Relaxed structures: LiNbO3

Biaxial strain was applied to LiNbO3 in the (0001) plane. Positive strain is tensile. The atoms and the rest of the lattice relaxed, so that the only stress is the imposed one.

LiNbO3 (R-3), -2.4% biaxial strain in the (0001) plane, relaxed in PBEsol:
{"group": "R-3", "cell": {"a": 5.07, "c": 14.308}, "sites": [["Li", "6c", 0, 0, 0.3547], ["Nb", "6c", 0, 0, 0.1437], ["O", "18f", 0.0199, 0.7065, 0.7553]]}

LiNbO3 (R-3), -1.2% biaxial strain in the (0001) plane, relaxed in PBEsol:
{"group": "R-3", "cell": {"a": 5.133, "c": 14.239}, "sites": [["Li", "6c", 0, 0, 0.3559], ["Nb", "6c", 0, 0, 0.1441], ["O", "18f", 0.0183, 0.6423, 0.422]]}

LiNbO3 (R-3), +1.2% biaxial strain in the (0001) plane, relaxed in PBEsol:
{"group": "R-3", "cell": {"a": 5.257, "c": 14.129}, "sites": [["Li", "6c", 0, 0, 0.3574], ["Nb", "6c", 0, 0, 0.1447], ["O", "18f", 0.0153, 0.382, 0.4222]]}

LiNbO3 (R-3), +2.4% biaxial strain in the (0001) plane, relaxed in PBEsol:
{"group": "R-3", "cell": {"a": 5.32, "c": 14.088}, "sites": [["Li", "6c", 0, 0, 0.3575], ["Nb", "6c", 0, 0, 0.1447], ["O", "18f", 0.014, 0.3851, 0.4223]]}

LiNbO3 (R-3), +2.4% biaxial strain in the (0001) plane, other dimensions held, relaxed in PBEsol:
{"group": "R-3", "cell": {"a": 5.32, "c": 14.179}, "sites": [["Li", "6c", 0, 0, 0.3571], ["Nb", "6c", 0, 0, 0.1448], ["O", "18f", 0.0139, 0.3854, 0.4226]]}
